Relaxed structures: Hf2TiS6

In Hf2TiS6, every Hf atom was replaced by Zr, Mo or Sn. Each began in the structure of Hf2TiS6, and the atoms and the lattice relaxed within its symmetry.

Hf2TiS6 (P-31m), relaxed in r2SCAN+rVV10 (VASP):
{"group": "P-31m", "cell": {"a": 6.162, "c": 5.823}, "sites": [["Hf", "2c", "1/3", "2/3", 0], ["S", "6k", 0, 0.3232, 0.2447], ["Ti", "1a", 0, 0, 0]]}

Hf2TiS6 (P-31m), relaxed in rev-vdW-DF2 (VASP):
{"group": "P-31m", "cell": {"a": 6.139, "c": 5.768}, "sites": [["Hf", "2c", "1/3", "2/3", 0], ["S", "6k", 0, 0.3228, 0.2501], ["Ti", "1a", 0, 0, 0]]}

Hf2TiS6 (P-31m), relaxed in optPBE-vdW (VASP):
{"group": "P-31m", "cell": {"a": 6.211, "c": 5.955}, "sites": [["Hf", "2c", "1/3", "2/3", 0], ["S", "6k", 0, 0.323, 0.2419], ["Ti", "1a", 0, 0, 0]]}

Hf2TiS6 (P-31m), relaxed in LDA (SIESTA):
{"group": "P-31m", "cell": {"a": 6.034, "c": 5.579}, "sites": [["Hf", "2c", "1/3", "2/3", 0], ["S", "6k", 0, 0.323, 0.2581], ["Ti", "1a", 0, 0, 0]]}

Zr2TiS6 (P-31m), relaxed in r2SCAN+rVV10 (VASP):
{"group": "P-31m", "cell": {"a": 6.223, "c": 5.813}, "sites": [["S", "6k", 0, 0.3199, 0.2459], ["Ti", "1a", 0, 0, 0], ["Zr", "2c", "1/3", "2/3", 0]]}

Zr2TiS6 (P-31m), relaxed in rev-vdW-DF2 (VASP):
{"group": "P-31m", "cell": {"a": 6.187, "c": 5.755}, "sites": [["S", "6k", 0, 0.32, 0.2514], ["Ti", "1a", 0, 0, 0], ["Zr", "2c", "1/3", "2/3", 0]]}

Zr2TiS6 (P-31m), relaxed in LDA (SIESTA):
{"group": "P-31m", "cell": {"a": 6.087, "c": 5.564}, "sites": [["S", "6k", 0, 0.3199, 0.2597], ["Ti", "1a", 0, 0, 0], ["Zr", "2c", "1/3", "2/3", 0]]}

Mo2TiS6 (P-31m), unstable to distortion according to a learned potential, relaxed in rev-vdW-DF2 (VASP):
{"group": "P-31m", "cell": {"a": 5.617, "c": 5.84}, "sites": [["Mo", "2c", "1/3", "2/3", 0], ["S", "6k", 0, 0.3299, 0.2624], ["Ti", "1a", 0, 0, 0]]}

Mo2TiS6 (P-31m), unstable to distortion according to a learned potential, relaxed in LDA (SIESTA):
{"group": "P-31m", "cell": {"a": 5.545, "c": 5.614}, "sites": [["Mo", "2c", "1/3", "2/3", 0], ["S", "6k", 0, 0.3299, 0.2716], ["Ti", "1a", 0, 0, 0]]}

Sn2TiS6 (P-31m), relaxed in optPBE-vdW (VASP):
{"group": "P-31m", "cell": {"a": 6.336, "c": 6.005}, "sites": [["S", "6k", 0, 0.3198, 0.2419], ["Sn", "2c", "1/3", "2/3", 0], ["Ti", "1a", 0, 0, 0]]}

Sn2TiS6 (P-31m), relaxed in LDA (SIESTA):
{"group": "P-31m", "cell": {"a": 6.238, "c": 5.467}, "sites": [["S", "6k", 0, 0.3162, 0.2638], ["Sn", "2c", "1/3", "2/3", 0], ["Ti", "1a", 0, 0, 0]]}

Mo2TiS6 (P-31m), held on the lattice of Hf2TiS6, spin-polarized, relaxed in r2SCAN+rVV10 (VASP):
{"group": "P-31m", "cell": {"a": 6.162, "c": 5.823}, "sites": [["Mo", "2c", "1/3", "2/3", 0], ["S", "6k", 0, 0.3335, 0.2366], ["Ti", "1a", 0, 0, 0]]}

Mo2TiS6 (P-31m), held on the lattice of Hf2TiS6, spin-polarized, relaxed in rev-vdW-DF2 (VASP):
{"group": "P-31m", "cell": {"a": 6.139, "c": 5.768}, "sites": [["Mo", "2c", "1/3", "2/3", 0], ["S", "6k", 0, 0.3334, 0.2438], ["Ti", "1a", 0, 0, 0]]}

Mo2TiS6 (P-31m), held on the lattice of Hf2TiS6, spin-polarized, relaxed in LDA (SIESTA):
{"group": "P-31m", "cell": {"a": 6.034, "c": 5.581}, "sites": [["Mo", "2c", "1/3", "2/3", 0], ["S", "6k", 0, 0.3335, 0.2522], ["Ti", "1a", 0, 0, 0]]}
